Monoclinic LaYSiO5 from first principles

The starting structure is that of La2SiO5 (P2_1/c), with half of the La replaced by Y in one ordered arrangement.

We optimised the atoms and lattice with plane-wave r2SCAN in our DFT code, keeping the symmetry. For comparison we relaxed it with PBEsol (our DFT code) and the machine-learned potential SevenNet-0.

Computing times, on virtual CPUs of a shared AMD EPYC server
Method | k-points | One run
r2SCAN (our DFT code) | 4×3×3 | 2.2 min on 2 CPUs
r2SCAN (VASP) | 4×3×3 | not given
PBEsol (our DFT code) | 4×3×3 | 1.9 min on 1 CPU
r2SCAN+rVV10 (our DFT code) | 4×3×3 | 63 s on 2 CPUs
MGGAC (VASP) | 4×3×3 | not given
HSE06 (our DFT code) | 4×3×3 | 1.9 min on 4 CPUs
HISS (our DFT code) | 2×2×2 | 81 s on 2 CPUs
SevenNet-0 | n/a | under 1 s on 1 CPU
One run is the wall time to compute the 32-atom cell from scratch, at fixed geometry with those k-points, plus any analysis of its bands, orbitals and charges, which differs between methods.

The crystal is monoclinic, Pc (No. 7), with a = 9.158 Å, b = 7.370 Å, c = 6.809 Å, β = 108.4°. Its sites are O 2a (0.394, 0.114, 0.046), 2a (0.619, 0.640, 0.439), 2a (0.096, 0.506, 0.476), 2a (0.911, 0.011, 0.555), 2a (0.379, 0.379, 0.496), 2a (0.619, 0.116, 0.492), 2a (0.220, 0.177, 0.645), 2a (0.798, 0.331, 0.361), 2a (0.113, 0.221, 0.252), 2a (0.863, 0.696, 0.249); Si 2a (0.198, 0.332, 0.464), 2a (0.798, 0.179, 0.540); Y 2a (0.484, 0.121, 0.764), 2a (0.884, 0.409, 0.086); La 2a (0.514, 0.376, 0.224), 2a (0.110, 0.102, 0.912). Y has 7 O at 2.26 to 2.60 Å; Si has 4 O at 1.59 to 1.65 Å.

Property | r2SCAN | PBEsol | SevenNet-0
Formation energy (eV/atom) | −3.610 | −3.396 | −3.360
Bulk modulus (GPa) | n/a | 109 | 91
Shear modulus (GPa) | n/a | 46 | 38

At 0 K, PBEsol finds no imaginary vibration at the zone centre.